Relaxed structures: MgZr2Al

One point defect at a time was put into MgZr2Al: Mg vacancy; H interstitial. The perfect cell has 32 atoms. Its lattice was held, and the atoms relaxed.

MgZr2Al (I4/mmm), relaxed in PBEsol (VASP):
{"group": "I4/mmm", "cell": {"a": 4.34, "c": 8.455}, "sites": [["Al", "2b", 0, 0, 0.5], ["Mg", "2a", 0, 0, 0], ["Zr", "4d", 0, 0.5, 0.25]]}

A neutral Mg vacancy in MgZr2Al (I4/mmm), 32-atom cell, relaxed in r2SCAN (VASP):
{"group": "I4/mmm", "cell": {"a": 8.809, "c": 16.859}, "sites": [["Al", "4d", 0, 0.5, 0.25], ["Al", "4e", 0, 0, 0.2482], ["Al", "8h", 0.2457, 0.2457, 0.5], ["Mg", "2b", 0, 0, 0.5], ["Mg", "4c", 0, 0.5, 0], ["Mg", "8f", 0.25, 0.25, 0.25], ["Zr", "16n", 0, 0.2461, 0.12], ["Zr", "16n", 0, 0.251, 0.3746]]}

A neutral Mg vacancy in MgZr2Al (I4/mmm), 32-atom cell, relaxed in PBEsol (VASP):
{"group": "I4/mmm", "cell": {"a": 8.681, "c": 16.91}, "sites": [["Al", "4d", 0, 0.5, 0.25], ["Al", "4e", 0, 0, 0.2488], ["Al", "8h", 0.2467, 0.2467, 0.5], ["Mg", "2b", 0, 0, 0.5], ["Mg", "4c", 0, 0.5, 0], ["Mg", "8f", 0.25, 0.25, 0.25], ["Zr", "16n", 0, 0.2458, 0.1204], ["Zr", "16n", 0, 0.2512, 0.3747]]}

A neutral H interstitial in MgZr2Al (I4/mmm), 32-atom cell, relaxed in r2SCAN (VASP):
{"group": "I4mm", "cell": {"a": 8.809, "c": 16.859}, "sites": [["Al", "2a", 0, 0, 0.244], ["Al", "2a", 0, 0, 0.75], ["Al", "4b", 0, 0.5, 0.2497], ["Al", "8c", 0.25, 0.25, 0.9995], ["H", "2a", 0, 0, 0.3901], ["Mg", "2a", 0, 0, 0.5051], ["Mg", "2a", 0, 0, 0.9991], ["Mg", "4b", 0, 0.5, 0.4993], ["Mg", "8c", 0.2491, 0.2491, 0.2495], ["Zr", "8d", 0, 0.248, 0.3751], ["Zr", "8d", 0, 0.2508, 0.625], ["Zr", "8d", 0, 0.2509, 0.1238], ["Zr", "8d", 0, 0.2514, 0.8743]]}

A neutral H interstitial in MgZr2Al (I4/mmm), 32-atom cell, relaxed in PBEsol (VASP):
{"group": "I4mm", "cell": {"a": 8.681, "c": 16.91}, "sites": [["Al", "2a", 0, 0, 0.2447], ["Al", "2a", 0, 0, 0.75], ["Al", "4b", 0, 0.5, 0.2496], ["Al", "8c", 0.25, 0.25, 0.9995], ["H", "2a", 0, 0, 0.3883], ["Mg", "2a", 0, 0, 0.5047], ["Mg", "2a", 0, 0, 0.9991], ["Mg", "4b", 0, 0.5, 0.4995], ["Mg", "8c", 0.2491, 0.2491, 0.2496], ["Zr", "8d", 0, 0.2489, 0.3751], ["Zr", "8d", 0, 0.2508, 0.1239], ["Zr", "8d", 0, 0.2509, 0.6251], ["Zr", "8d", 0, 0.2514, 0.8743]]}
